SnGeO2S2 (Cmmm)

SnGeO2S2 was derived from PbGeO2S2 (Cmmm; itself made from GeO2 by substitution) by replacing Pb by Sn.

Structure relaxed by PBE in the program VASP. Relaxed separately: the machine-learned potential MACE-MPA-0.

Computing times, on virtual CPUs of a shared server
Method | k-points | One run
PBE (VASP) | 7×7×9 | 3.4 min on 1 CPU
r2SCAN+rVV10 (VASP) | 7×7×9 | 5.3 min on 2 CPUs
MACE-MPA-0 | n/a | under 1 s on 1 CPU
One run is the wall time to compute the 6-atom cell from scratch, at fixed geometry with those k-points, plus any analysis of its bands, orbitals and charges, which differs between methods.

A machine-learned potential finds that this structure, once disturbed, distorts and gains at least 21 meV per atom. The density of states is a broadened average over interpolated bands, and can be 20% or more from the value at the Fermi level itself. The orbitals' densities at the program's own Fermi level add up to more than the PBE density of states. Two such values in three are over 10% too low, and some by half. The formation energy's elemental references include the S8 molecule.

data_SnGeO2S2
_symmetry_space_group_name_H-M 'Cmmm'
_symmetry_Int_Tables_number 65
_cell_length_a 6.666
_cell_length_b 8.427
_cell_length_c 3.405
_cell_angle_alpha 90
_cell_angle_beta 90
_cell_angle_gamma 90
loop_
_atom_site_label
_atom_site_fract_x
_atom_site_fract_y
_atom_site_fract_z
O1 0.1952 0 0.5
S1 0 0.3113 0
Ge1 0 0.5 0.5
Sn1 0 0 0

Property | PBE | MACE-MPA-0
Formation energy (eV/atom) | −0.705 | −0.789
Volume per atom (Å³) | 15.94 | 16.28
Bulk modulus (GPa) | n/a | 79
Density of states at E_F (states/eV per atom) | 0.13 | n/a

It has no band gap in PBE, and the states at the Fermi level are mainly S p.

At 0 K, MACE-MPA-0 finds it unstable, with imaginary vibration at the zone centre (down to 56i cm⁻¹).